Relaxed structures: VFe2Pt3

The outermost plane of Fe on both faces of a (110) film of VFe2Pt3 was replaced by Mn, Co or Os. The film has 24 atoms in its cell. They relaxed, at the in-plane lattice that an earlier step gave it.

A (110) film of VFe2Pt3, about 8 Å thick ({110} on the underlying tetragonal axes), spin-polarized, relaxed in PBEsol (doubtful):
24
Lattice="11.2415 0 0 0 3.7987 0 0 0 18.7005" pbc="T T F"
Pt 5.621 0 6.538
V 0 1.899 6.499
Pt 1.861 0 6.551
Pt 9.38 0 6.551
Fe 3.774 1.899 6.589
Fe 7.467 1.899 6.589
V 0 0 8.377
Fe 3.76 0 8.369
Fe 7.482 0 8.369
Pt 1.843 1.899 8.401
Pt 5.621 1.899 8.404
Pt 9.398 1.899 8.401
Pt 1.843 0 10.3
Pt 5.621 0 10.297
Pt 9.398 0 10.3
V 0 1.899 10.324
Fe 3.76 1.899 10.332
Fe 7.482 1.899 10.332
Fe 3.774 0 12.112
Fe 7.467 0 12.112
Pt 1.861 1.899 12.149
Pt 9.38 1.899 12.149
V 0 0 12.201
Pt 5.621 1.899 12.162

A (110) film of VFe2Pt3, about 8 Å thick ({110} on the underlying tetragonal axes), spin-polarized, relaxed in r2SCAN (doubtful):
24
Lattice="11.2415 0 0 0 3.7987 0 0 0 18.7005" pbc="T T F"
V 0 1.899 6.314
Pt 1.897 0 6.459
Pt 5.621 0 6.455
Pt 9.344 0 6.459
Fe 3.796 1.899 6.496
Fe 7.445 1.899 6.496
V 0 0 8.298
Fe 3.761 0 8.362
Fe 7.481 0 8.362
Pt 1.832 1.899 8.389
Pt 5.621 1.899 8.382
Pt 9.41 1.899 8.389
Pt 1.832 0 10.312
Pt 5.621 0 10.318
Pt 9.41 0 10.312
Fe 3.761 1.899 10.339
Fe 7.481 1.899 10.339
V 0 1.899 10.402
Fe 3.796 0 12.204
Fe 7.445 0 12.204
Pt 1.897 1.899 12.241
Pt 5.621 1.899 12.246
Pt 9.344 1.899 12.241
V 0 0 12.387

A (110) film of VFe2Pt3, about 8 Å thick ({110} on the underlying tetragonal axes), with Mn for the outermost Fe, spin-polarized, relaxed in PBEsol (doubtful):
24
Lattice="11.2415 0 0 0 3.7987 0 0 0 18.7023" pbc="T T F"
Mn 3.749 1.899 6.375
Mn 7.492 1.899 6.375
Pt 1.862 0 6.548
Pt 5.621 0 6.51
Pt 9.38 0 6.548
V 0 1.899 6.49
V 0 0 8.398
Pt 1.842 1.899 8.403
Pt 5.621 1.899 8.388
Pt 9.399 1.899 8.403
Fe 3.768 0 8.453
Fe 7.474 0 8.453
Fe 3.768 1.899 10.249
Fe 7.474 1.899 10.249
Pt 1.842 0 10.299
Pt 5.621 0 10.315
Pt 9.399 0 10.299
V 0 1.899 10.304
V 0 0 12.212
Pt 1.862 1.899 12.155
Pt 5.621 1.899 12.192
Pt 9.38 1.899 12.155
Mn 3.749 0 12.327
Mn 7.492 0 12.327

A (110) film of VFe2Pt3, about 8 Å thick ({110} on the underlying tetragonal axes), with Mn for the outermost Fe, spin-polarized, relaxed in r2SCAN (doubtful):
24
Lattice="11.2415 0 0 0 3.7987 0 0 0 18.7023" pbc="T T F"
Mn 3.757 1.899 6.213
Mn 7.484 1.899 6.213
Pt 5.621 0 6.427
V 0 1.899 6.357
Pt 1.888 0 6.456
Pt 9.353 0 6.456
V 0 0 8.326
Fe 3.775 0 8.399
Fe 7.467 0 8.399
Pt 1.852 1.899 8.395
Pt 5.621 1.899 8.366
Pt 9.389 1.899 8.395
Pt 1.852 0 10.307
Pt 5.621 0 10.336
Pt 9.389 0 10.307
Fe 3.775 1.899 10.303
Fe 7.467 1.899 10.303
V 0 1.899 10.376
Pt 1.888 1.899 12.246
Pt 9.353 1.899 12.246
V 0 0 12.346
Pt 5.621 1.899 12.276
Mn 3.757 0 12.489
Mn 7.484 0 12.489

A (110) film of VFe2Pt3, about 8 Å thick ({110} on the underlying tetragonal axes), with Co for the outermost Fe, spin-polarized, relaxed in PBEsol (doubtful):
24
Lattice="11.2415 0 0 0 3.7987 0 0 0 18.7023" pbc="T T F"
Pt 1.851 0 6.549
Pt 9.391 0 6.549
V 0 1.899 6.515
Pt 5.621 0 6.563
Co 3.76 1.899 6.659
Co 7.481 1.899 6.659
Fe 3.758 0 8.301
Fe 7.483 0 8.301
V 0 0 8.388
Pt 1.842 1.899 8.399
Pt 5.621 1.899 8.407
Pt 9.4 1.899 8.399
Pt 1.842 0 10.303
Pt 5.621 0 10.295
Pt 9.4 0 10.303
V 0 1.899 10.314
Fe 3.758 1.899 10.401
Fe 7.483 1.899 10.401
Co 3.76 0 12.044
Co 7.481 0 12.044
Pt 5.621 1.899 12.139
V 0 0 12.188
Pt 1.851 1.899 12.153
Pt 9.391 1.899 12.153

A (110) film of VFe2Pt3, about 8 Å thick ({110} on the underlying tetragonal axes), with Co for the outermost Fe, spin-polarized, relaxed in r2SCAN (doubtful):
24
Lattice="11.2415 0 0 0 3.7987 0 0 0 18.7023" pbc="T T F"
V 0 1.899 6.367
Pt 1.917 0 6.487
Pt 5.621 0 6.485
Pt 9.324 0 6.487
Co 3.761 1.899 6.506
Co 7.481 1.899 6.506
V 0 0 8.335
Fe 3.777 0 8.364
Fe 7.465 0 8.364
Pt 1.847 1.899 8.39
Pt 5.621 1.899 8.373
Pt 9.394 1.899 8.39
Pt 1.847 0 10.312
Pt 5.621 0 10.329
Pt 9.394 0 10.312
Fe 3.777 1.899 10.338
Fe 7.465 1.899 10.338
V 0 1.899 10.367
Co 3.761 0 12.196
Co 7.481 0 12.196
Pt 1.917 1.899 12.215
Pt 5.621 1.899 12.217
Pt 9.324 1.899 12.215
V 0 0 12.335

A (110) film of VFe2Pt3, about 8 Å thick ({110} on the underlying tetragonal axes), with Os for the outermost Fe, spin-polarized, relaxed in PBEsol (doubtful):
24
Lattice="11.2415 0 0 0 3.7987 0 0 0 18.7023" pbc="T T F"
V 0 1.899 6.416
Pt 1.844 0 6.539
Pt 5.621 0 6.502
Pt 9.398 0 6.539
Os 3.742 1.899 6.582
Os 7.5 1.899 6.582
Fe 3.758 0 8.267
Fe 7.483 0 8.267
V 0 0 8.384
Pt 1.825 1.899 8.39
Pt 5.621 1.899 8.426
Pt 9.416 1.899 8.39
Pt 1.825 0 10.312
Pt 5.621 0 10.277
Pt 9.416 0 10.312
V 0 1.899 10.318
Fe 3.758 1.899 10.435
Fe 7.483 1.899 10.435
Os 3.742 0 12.121
Os 7.5 0 12.121
Pt 1.844 1.899 12.163
Pt 5.621 1.899 12.201
Pt 9.398 1.899 12.163
V 0 0 12.286

A (110) film of VFe2Pt3, about 8 Å thick ({110} on the underlying tetragonal axes), with Os for the outermost Fe, spin-polarized, relaxed in r2SCAN (doubtful):
24
Lattice="11.2415 0 0 0 3.7987 0 0 0 18.7023" pbc="T T F"
V 0 1.899 6.249
Pt 1.895 0 6.48
Pt 5.621 0 6.452
Pt 9.346 0 6.48
Os 3.728 1.899 6.467
Os 7.514 1.899 6.467
V 0 0 8.342
Fe 3.766 0 8.316
Fe 7.476 0 8.316
Pt 1.802 1.899 8.38
Pt 5.621 1.899 8.388
Pt 9.44 1.899 8.38
Pt 1.802 0 10.322
Pt 5.621 0 10.314
Pt 9.44 0 10.322
V 0 1.899 10.36
Fe 3.766 1.899 10.386
Fe 7.476 1.899 10.386
Os 3.728 0 12.236
Os 7.514 0 12.236
Pt 1.895 1.899 12.222
Pt 9.346 1.899 12.222
Pt 5.621 1.899 12.251
V 0 0 12.453
